Relaxed structures: TaV2W3

In TaV2W3, one W atom in 12 (next to 8 V and 6 W) was replaced by Nb, Mo or Re. All runs used one cell of 24 atoms, in which the atoms and the lattice relaxed.

TaV2W3 (P4/mmm), relaxed in r2SCAN+D3(BJ)-ATM:
{"group": "P4/mmm", "cell": {"a": 3.113, "c": 9.362}, "sites": [["Ta", "1a", 0, 0, 0], ["V", "2g", 0, 0, 0.3376], ["W", "1d", 0.5, 0.5, 0.5], ["W", "2h", 0.5, 0.5, 0.1782]]}

Nb substituting for W (next to 8 V and 6 W) in TaV2W3 (P4/mmm), 1 in 12, relaxed in r2SCAN:
{"group": "I4/mmm", "cell": {"a": 6.255, "c": 18.821}, "sites": [["Nb", "2b", 0, 0, 0.5], ["Ta", "8f", 0.25, 0.25, 0.25], ["V", "16m", 0.2478, 0.2478, 0.0821], ["W", "2a", 0, 0, 0], ["W", "4c", 0, 0.5, 0], ["W", "4e", 0, 0, 0.1613], ["W", "4e", 0, 0, 0.3389], ["W", "8g", 0, 0.5, 0.161]]}

Nb substituting for W (next to 8 V and 6 W) in TaV2W3 (P4/mmm), 1 in 12, relaxed in PBEsol:
{"group": "I4/mmm", "cell": {"a": 6.221, "c": 18.692}, "sites": [["Nb", "2b", 0, 0, 0.5], ["Ta", "8f", 0.25, 0.25, 0.25], ["V", "16m", 0.2481, 0.2481, 0.0819], ["W", "2a", 0, 0, 0], ["W", "4c", 0, 0.5, 0], ["W", "4e", 0, 0, 0.1612], ["W", "4e", 0, 0, 0.3386], ["W", "8g", 0, 0.5, 0.161]]}

Nb substituting for W (next to 8 V and 6 W) in TaV2W3 (P4/mmm), 1 in 12, relaxed in r2SCAN+D3(BJ)-ATM:
{"group": "I4/mmm", "cell": {"a": 6.236, "c": 18.79}, "sites": [["Nb", "2b", 0, 0, 0.5], ["Ta", "8f", 0.25, 0.25, 0.25], ["V", "16m", 0.2479, 0.2479, 0.082], ["W", "2a", 0, 0, 0], ["W", "4c", 0, 0.5, 0], ["W", "4e", 0, 0, 0.1612], ["W", "4e", 0, 0, 0.339], ["W", "8g", 0, 0.5, 0.1609]]}

Mo substituting for W (next to 8 V and 6 W) in TaV2W3 (P4/mmm), 1 in 12, relaxed in r2SCAN:
{"group": "I4/mmm", "cell": {"a": 6.245, "c": 18.75}, "sites": [["Mo", "2b", 0, 0, 0.5], ["Ta", "8f", 0.25, 0.25, 0.25], ["V", "16m", 0.2496, 0.2496, 0.4188], ["W", "2a", 0, 0, 0], ["W", "4c", 0, 0.5, 0], ["W", "4e", 0, 0, 0.1607], ["W", "4e", 0, 0, 0.3385], ["W", "8g", 0, 0.5, 0.1608]]}

Mo substituting for W (next to 8 V and 6 W) in TaV2W3 (P4/mmm), 1 in 12, relaxed in PBEsol:
{"group": "I4/mmm", "cell": {"a": 6.207, "c": 18.652}, "sites": [["Mo", "2b", 0, 0, 0.5], ["Ta", "8f", 0.25, 0.25, 0.25], ["V", "16m", 0.2496, 0.2496, 0.4189], ["W", "2a", 0, 0, 0], ["W", "4c", 0, 0.5, 0], ["W", "4e", 0, 0, 0.1608], ["W", "4e", 0, 0, 0.3386], ["W", "8g", 0, 0.5, 0.1609]]}

Mo substituting for W (next to 8 V and 6 W) in TaV2W3 (P4/mmm), 1 in 12, relaxed in r2SCAN+D3(BJ)-ATM:
{"group": "I4/mmm", "cell": {"a": 6.227, "c": 18.716}, "sites": [["Mo", "2b", 0, 0, 0.5], ["Ta", "8f", 0.25, 0.25, 0.25], ["V", "16m", 0.2496, 0.2496, 0.4189], ["W", "2a", 0, 0, 0], ["W", "4c", 0, 0.5, 0], ["W", "4e", 0, 0, 0.1606], ["W", "4e", 0, 0, 0.3386], ["W", "8g", 0, 0.5, 0.1608]]}

Re substituting for W (next to 8 V and 6 W) in TaV2W3 (P4/mmm), 1 in 12, relaxed in r2SCAN:
{"group": "I4/mmm", "cell": {"a": 6.235, "c": 18.735}, "sites": [["Re", "2b", 0, 0, 0.5], ["Ta", "8f", 0.25, 0.25, 0.25], ["V", "16m", 0.2486, 0.2486, 0.4192], ["W", "2a", 0, 0, 0], ["W", "4c", 0, 0.5, 0], ["W", "4e", 0, 0, 0.1607], ["W", "4e", 0, 0, 0.3389], ["W", "8g", 0, 0.5, 0.1608]]}

Re substituting for W (next to 8 V and 6 W) in TaV2W3 (P4/mmm), 1 in 12, relaxed in PBEsol:
{"group": "I4/mmm", "cell": {"a": 6.198, "c": 18.645}, "sites": [["Re", "2b", 0, 0, 0.5], ["Ta", "8f", 0.25, 0.25, 0.25], ["V", "16m", 0.2488, 0.2488, 0.4193], ["W", "2a", 0, 0, 0], ["W", "4c", 0, 0.5, 0], ["W", "4e", 0, 0, 0.1609], ["W", "4e", 0, 0, 0.3391], ["W", "8g", 0, 0.5, 0.1608]]}

Re substituting for W (next to 8 V and 6 W) in TaV2W3 (P4/mmm), 1 in 12, relaxed in r2SCAN+D3(BJ)-ATM:
{"group": "I4/mmm", "cell": {"a": 6.22, "c": 18.688}, "sites": [["Re", "2b", 0, 0, 0.5], ["Ta", "8f", 0.25, 0.25, 0.25], ["V", "16m", 0.2486, 0.2486, 0.4193], ["W", "2a", 0, 0, 0], ["W", "4c", 0, 0.5, 0], ["W", "4e", 0, 0, 0.1607], ["W", "4e", 0, 0, 0.3389], ["W", "8g", 0, 0.5, 0.1608]]}
